Relaxed structures from a DFT study of interstitial Ni in Ta3N5 (Cmcm)

They can include metastable forms and reference structures, such as a clean host or a free molecule. Learned potentials proposed many of the starting structures, and made any amorphous part.

A periodic cell (N50NiTa30, charge +3, atomic moments summing to 0.9 μB), relaxed in r2SCAN:
81
Lattice="0 -10.2616 0 0 0 10.2984 -9.6807 -5.1308 0" pbc="T T T"
Ta -7.752 -11.605 0.605
Ta -3.856 -11.607 0.602
Ta -5.805 -6.546 0.62
Ta -1.927 -6.495 0.628
Ta -0.003 -1.364 0.629
N -9.672 -12.232 0.772
N -5.808 -12.219 0.769
N -7.749 -7.103 0.763
N -3.865 -7.103 0.765
N -1.943 -1.969 0.767
N -7.711 -9.771 1.219
N -3.905 -9.771 1.217
N -0.007 -9.773 1.238
N -5.812 -4.644 1.235
N -1.93 -4.643 1.236
Ta -5.817 -13.331 2.568
N -7.751 -12.66 2.594
Ta -7.761 -8.263 2.561
Ta -3.874 -8.264 2.559
Ta -0.029 -8.253 2.57
N -9.675 -7.567 2.591
N -1.946 -7.566 2.593
N -5.81 -7.545 2.559
Ta -1.921 -3.124 2.57
N -3.868 -2.397 2.593
N -9.636 -14.907 3.929
N -7.829 -9.792 3.919
N -3.782 -9.791 3.916
N -5.793 -4.611 3.895
N -1.962 -4.645 3.93
N -5.807 -12.261 4.397
Ta -7.774 -11.654 4.44
Ta -3.83 -11.652 4.436
N -7.709 -7.139 4.428
N -3.909 -7.139 4.433
N -0.009 -7.089 4.404
Ta -5.804 -6.422 4.428
N -1.924 -1.96 4.402
Ta -9.672 -6.488 4.533
Ta -1.936 -6.492 4.528
Ta -7.809 -8.83 5.735
Ta -3.804 -8.831 5.736
Ta -9.664 -14.025 5.776
Ta -1.946 -3.765 5.777
Ta -5.804 -3.745 5.769
N -7.736 -13.411 5.936
N -1.905 -8.285 5.914
N -0.022 -3.151 5.922
N -3.867 -3.143 5.94
N -5.807 -8.662 6.057
N -5.816 -5.676 6.299
N -7.657 -10.724 6.4
N -3.964 -10.724 6.396
N -1.937 -5.615 6.37
N -0.007 -0.482 6.372
Ni -5.808 -10.587 6.668
N -5.803 -12.592 7.566
N -7.74 -7.798 7.719
N -3.865 -7.795 7.711
N -0.028 -7.848 7.737
Ta -9.661 -7.121 7.74
Ta -1.929 -7.121 7.738
N -1.896 -2.721 7.745
Ta -7.808 -12.299 7.772
Ta -5.794 -7.093 7.775
Ta -3.789 -2.041 7.772
N -7.828 -10.731 9.073
N -3.787 -10.729 9.069
N -5.796 -5.585 9.069
N -1.917 -5.607 9.088
N -0.005 -0.474 9.09
N -7.717 -13.431 9.505
N -5.803 -8.262 9.545
N -3.892 -3.168 9.507
N -9.677 -8.28 9.557
N -1.931 -8.28 9.554
Ta -7.764 -8.867 9.67
Ta -3.851 -8.868 9.67
Ta -0.012 -8.893 9.692
Ta -1.92 -3.762 9.687
Ta -5.807 -3.77 9.795

A periodic cell (N50NiTa30, charge +1, atomic moments summing to 0.9 μB), relaxed in r2SCAN:
81
Lattice="0 -10.2616 0 0 0 10.2984 -9.6807 -5.1308 0" pbc="T T T"
Ta -7.789 -11.691 0.61
Ta -3.818 -11.692 0.61
Ta -9.658 -6.511 0.645
Ta -1.95 -6.512 0.644
Ta -5.804 -6.497 0.651
N -5.805 -12.076 0.825
N -7.735 -7.119 0.787
N -3.882 -7.117 0.785
N -0.031 -7.124 0.786
N -1.901 -1.999 0.787
N -9.679 -14.924 1.249
N -1.935 -4.664 1.249
N -5.802 -4.61 1.214
Ni -5.807 -10.1 1.327
N -7.725 -9.795 1.263
N -3.886 -9.796 1.262
N -7.756 -12.72 2.589
Ta -0.016 -8.265 2.606
Ta -7.769 -8.229 2.629
Ta -3.869 -8.23 2.627
N -5.812 -7.559 2.595
N -1.943 -7.574 2.608
Ta -5.819 -3.12 2.623
Ta -1.941 -3.134 2.605
N -3.864 -2.453 2.591
N 0 -2.437 2.612
N -7.751 -9.783 3.948
N -3.868 -9.784 3.947
N -5.811 -4.652 3.94
N -0.009 -9.791 3.953
N -1.927 -4.661 3.953
N -5.81 -12.237 4.412
N -7.745 -7.104 4.42
N -3.874 -7.103 4.418
N -0.001 -7.113 4.412
N -1.938 -1.983 4.414
Ta -7.75 -11.638 4.546
Ta -3.863 -11.639 4.547
Ta -5.807 -6.5 4.564
Ta -1.927 -6.507 4.562
Ta -0.005 -1.377 4.561
Ta -9.678 -14.036 5.796
Ta -7.745 -8.902 5.793
Ta -3.866 -8.903 5.792
Ta -5.805 -3.757 5.791
Ta -1.932 -3.773 5.796
N -7.739 -13.428 5.931
N -9.675 -8.303 5.936
N -5.802 -8.294 5.932
N -1.929 -8.303 5.937
N -3.865 -3.167 5.93
N -7.737 -10.755 6.389
N -3.868 -10.755 6.39
N -9.678 -5.625 6.404
N -5.801 -5.615 6.396
N -1.93 -5.626 6.403
N -5.801 -12.96 7.741
Ta -7.736 -12.28 7.735
Ta -3.85 -12.28 7.736
N -7.737 -7.845 7.746
N -3.866 -7.844 7.745
Ta -9.67 -7.157 7.745
Ta -5.793 -7.157 7.725
Ta -1.917 -7.159 7.745
N -9.673 -12.977 7.752
N -1.928 -2.717 7.751
N -7.797 -10.753 9.081
N -3.816 -10.753 9.08
N -9.668 -5.63 9.098
N -5.812 -5.608 9.08
N -1.943 -5.631 9.099
N -7.741 -13.419 9.581
N -9.669 -8.313 9.563
N -5.805 -8.266 9.555
N -1.942 -8.315 9.562
N -3.869 -3.158 9.579
Ta -7.748 -8.9 9.672
Ta -3.869 -8.901 9.672
Ta -0.013 -8.913 9.703
Ta -5.811 -3.79 9.659
Ta -1.925 -3.782 9.703
